Cubic Hf3Ag from first principles

Hf3Ag was derived from Ta3Pd (Pm-3n) by replacing Pd by Ag, then replacing Ta by Hf.

How was it computed?
Structure relaxed by r2SCAN in our DFT code. Also run on that structure: the hybrid HSE06 (our DFT code). Relaxed separately: PBEsol (our DFT code) and the machine-learned potential PET-OMAD-S.

Computing times, on virtual CPUs of a shared AMD EPYC server
Method | k-points | One run
r2SCAN (our DFT code) | 8×8×8 | 58 s on 1 CPU
r2SCAN (VASP) | 8×8×8 | not given
PBEsol (our DFT code) | 8×8×8 | 37 s on 1 CPU
r2SCAN+SOC (our DFT code) | 8×8×8 | 79 s on 2 CPUs
HSE06 (our DFT code) | 7×7×7 | 37 s on 12 CPUs
PET-OMAD-S | n/a | under 1 s on 1 CPU
One run is the wall time to compute the 8-atom cell from scratch, at fixed geometry with those k-points, plus any analysis of its bands, orbitals and charges, which differs between methods.

HSE06 tends to make a metal's bands too wide and its moments too large, so a GGA is often nearer to measurement. The density of states is a broadened average over interpolated bands, and can be 20% or more from the value at the Fermi level itself.

Where are the atoms?
The crystal is cubic, Pm-3n (No. 223), with a = 5.476 Å. Its sites are Ag 2a (0, 0, 0); Hf 6c (0, 1/2, 1/4).

What is known of its stability?
At 0 K, PET-OMAD-S finds no imaginary vibration in a supercell of 64 atoms. In r2SCAN it is unstable against its elements.

What does the calculation predict?
Property | Method and value
Formation energy (eV/atom) | r2SCAN gives 0.072, PBEsol gives 0.013, PET-OMAD-S gives 0.055
Volume per atom (Å³) | r2SCAN gives 20.52, PBEsol gives 19.93, PET-OMAD-S gives 20.07
Bulk modulus (GPa) | PET-OMAD-S gives 112
Density of states within 0.4 eV of E_F (states/eV per atom) | r2SCAN gives 1.00, HSE06 gives 0.79, PBEsol gives 1.07

It has no band gap in r2SCAN, and the states at the Fermi level are mainly Hf d. It has none in HSE06 either.